Relaxed structures: ThN

Films of ThN with (001) faces were cut to different thicknesses. Each has the bulk's composition, and bare surfaces. The in-plane lattice was held at the bulk's, and all atoms relaxed.

ThN (Fm-3m), relaxed in LDA (VASP):
{"group": "Fm-3m", "cell": {"a": 5.107}, "sites": [["N", "4a", 0, 0, 0], ["Th", "4b", 0, 0, 0.5]]}

The (001) surface of ThN (Fm-3m), 5.1 Å film, relaxed in r2SCAN (our DFT code):
4
Lattice="3.6552 0 0 0 3.6552 0 0 0 15.5621" pbc="T T F"
Th 0 0 6.454
N 1.828 1.828 6.862
N 0 0 8.7
Th 1.828 1.828 9.109

The (001) surface of ThN (Fm-3m), 5.1 Å film, relaxed in PBEsol (our DFT code):
4
Lattice="3.6234 0 0 0 3.6234 0 0 0 15.5621" pbc="T T F"
Th 0 0 6.462
N 1.812 1.812 6.861
N 0 0 8.702
Th 1.812 1.812 9.1

The (001) surface of ThN (Fm-3m), 12.8 Å film, relaxed in LDA (VASP):
10
Lattice="3.6112 0 0 0 3.6112 0 0 0 23.2484" pbc="T T F"
Th 0 0 6.615
N 1.806 1.806 6.574
N 0 0 9.026
Th 1.806 1.806 9.114
Th 0 0 11.624
N 1.806 1.806 11.624
Th 1.806 1.806 14.134
N 0 0 14.222
Th 0 0 16.634
N 1.806 1.806 16.675
